Monoclinic Ba3SrSn2Te6 from first principles

This crystal was built from Ba2SnTe3 (P-3m1) by replacing 25% of the Ba by Sr in an ordered pattern.

How was it computed?
We optimised the atoms and lattice with plane-wave PBEsol, keeping the symmetry. We then ran the hybrid HSE06 on the result. For comparison we relaxed it with r2SCAN.

Computing times, on virtual CPUs of a shared AMD EPYC server
Method | k-points | One run
PBEsol | 5×5×5 | 3.5 min on 1 CPU
r2SCAN | 5×5×5 | 89 s on 2 CPUs
HISS | 3×3×3 | 2 min on 2 CPUs
HSE06 | 3×3×3 | 1.7 min on 2 CPUs
One run is the wall time to compute the 12-atom cell from scratch, at fixed geometry with those k-points, plus any analysis of its bands, orbitals and charges, which differs between methods.

Spin-orbit coupling is left out of the properties listed below, though the crystal holds Te. A static permittivity above about 25 can be sensitive to the pseudopotential for Ba. Programs then differ by 10 to 40%, and two that agree can share an error.

Where are the atoms?
data_Ba3SrSn2Te6
_symmetry_space_group_name_H-M 'Cm'
_symmetry_Int_Tables_number 8
_cell_length_a 24.593
_cell_length_b 4.719
_cell_length_c 8.202
_cell_angle_alpha 90
_cell_angle_beta 109.38
_cell_angle_gamma 90
loop_
_atom_site_label
_atom_site_fract_x
_atom_site_fract_y
_atom_site_fract_z
Sn1 0.9998 0 0.0064
Sn2 0.5024 0 0.4976
Te1 0.2484 0 0.2548
Te2 0.7461 0 0.7395
Te3 0.4279 0 0.7684
Te4 0.9257 0 0.2522
Te5 0.5777 0 0.2563
Te6 0.0751 0 0.7285
Sr1 0.1632 0 0.4961
Ba1 0.6603 0 0.9939
Ba2 0.8387 0 0.5063
Ba3 0.3347 0 0

What is known of its stability?
At 0 K, PBEsol finds no imaginary vibration at the zone centre.

What does the calculation predict?
Band gap (eV): PBEsol gives 1.33, HSE06 gives 1.93, r2SCAN gives 1.69
Formation energy (eV/atom): PBEsol gives −1.237, r2SCAN gives −1.440
Volume per atom (Å³): PBEsol gives 37.41, r2SCAN gives 39.46
Mean static permittivity: PBEsol gives 25.7

In PBEsol the gap is direct in this ordered cell; the valence edge is mainly Te p.